Orthorhombic VMnIrPt from first principles

VMnIrPt was derived from VFeIrPt (Pmmm) by replacing Fe by Mn.

We optimised the atoms and lattice with plane-wave PBEsol in our DFT code, keeping the symmetry. For comparison we relaxed it with the machine-learned potential MACE-MPA-0.

Computing times, on virtual CPUs of a shared AMD EPYC server
Method | k-points | One run
PBEsol (our DFT code) | 9×9×9 | 36 s on 1 CPU
r2SCAN (our DFT code) | 9×9×9 | 42 s on 1 CPU
r2SCAN-L (VASP) | 9×9×9 | not given
MACE-MPA-0 | n/a | under 1 s on 1 CPU
PBEsol+DMFT (w2dynamics) | 12×12×12 | not given
One run is the wall time to compute the 4-atom cell from scratch, at fixed geometry with those k-points, plus any analysis of its bands, orbitals and charges, which differs between methods. DMFT's k-points and times are for primitive cells, which can have fewer atoms, and one run covers its bands and all the iterations of its loop.

The formation energy's elemental references include antiferromagnetic fcc Mn. Bulk VMnIrPt was computed with parallel spins. At its relaxed geometry under PBEsol, the lower of two antiparallel starts ends about 55 meV per magnetic atom higher, and no other order was tried.

The crystal is orthorhombic (Pmmm). Its primitive cell in POSCAR format:
VMnIrPt
1.0
3.7011 0 0
0 3.7521 0
0 0 3.8165
V Mn Ir Pt
1 1 1 1
Direct
0 0 0
0 0.5 0.5
0.5 0.5 0
0.5 0 0.5

Property | Method and value
Formation energy (eV/atom) | MACE-MPA-0 gives −0.465
Volume per atom (Å³) | MACE-MPA-0 gives 14.03
Bulk modulus (GPa) | MACE-MPA-0 gives 220

The hybrid HSE06 in our DFT code has no result, as its electronic state failed the program's own checks. The hybrid HISS in our DFT code has no result, as its electronic state failed the program's own checks. Dynamical mean-field theory (PBEsol+DMFT in w2dynamics; U = 6 eV and J = 0.76 eV on Mn d; U = 4.9 eV and J = 0.64 eV on V d) describes the paramagnet at 600 K. Such results depend on U and J. The paramagnet is a metal whose quasiparticles are damped, so its mass enhancement is rough. It has a mass enhancement of 3.1 and unscreened d moments of up to 1.8 μB.

At 0 K, PBEsol finds no imaginary vibration at the zone centre.